Trigonal NaSr2InI6 from first principles

This crystal was modelled from NaSr2InBr6 (R3) by replacing Br by I.

The DFT code relaxed the cell in r2SCAN, with the DFT code's soft PAW datasets, plane waves to 500 eV, Gaussian smearing of 0.02 eV. That geometry also served for the hybrid HSE06. A copy was also relaxed with PBEsol.

Computing times, on virtual CPUs of a shared AMD EPYC server
Method | k-points | One run
r2SCAN | 4×4×4 | 1.9 min on 1 CPU
PBEsol | 4×4×4 | 45 s on 1 CPU
HSE06 | 2×2×2 | 48 s on 1 CPU
HISS | 2×2×2 | 74 s on 1 CPU
One run is the wall time to compute the 10-atom cell from scratch, at fixed geometry with those k-points, plus any analysis of its bands, orbitals and charges, which differs between methods.

Spin-orbit coupling is left out of the properties listed below, though the crystal holds I. The formation energy's elemental references include the I2 molecule.

{"space_group": "R3 (No. 146, hexagonal axes)", "abc_angstrom": [8.361, 8.361, 22.464], "angles": [90, 90, 120], "sites": [["Na", "3a", 0, 0, 0.0033], ["I", "9b", 0.0151, 0.3486, 0.2684], ["I", "9b", 0.3112, 0.2855, 0.0991], ["Sr", "3a", 0, 0, 0.196], ["Sr", "3a", 0, 0, 0.6903], ["In", "3a", 0, 0, 0.4967]]}

Na has 6 I at 3.24 to 3.30 Å; Sr has 6 I at 3.27 to 3.32 Å; In has 6 I at 3.42 to 3.56 Å.

Property | r2SCAN | HSE06 | PBEsol
Band gap (eV) | 3.52 | 3.89 | 3.03
Formation energy (eV/atom) | −1.694 | n/a | −1.513
Volume per atom (Å³) | 45.33 | n/a | 43.35
Mean static permittivity | 8.3 | n/a | n/a
Bulk modulus (GPa) | n/a | n/a | 16
Harmonic-mean electron mass (m_e) | 0.839 | n/a | 0.768

In r2SCAN the gap is nearly direct; the valence edge is mainly I p and In s.

At 0 K, r2SCAN finds no imaginary vibration at the zone centre, though PBEsol finds a vibration that is very soft or unstable.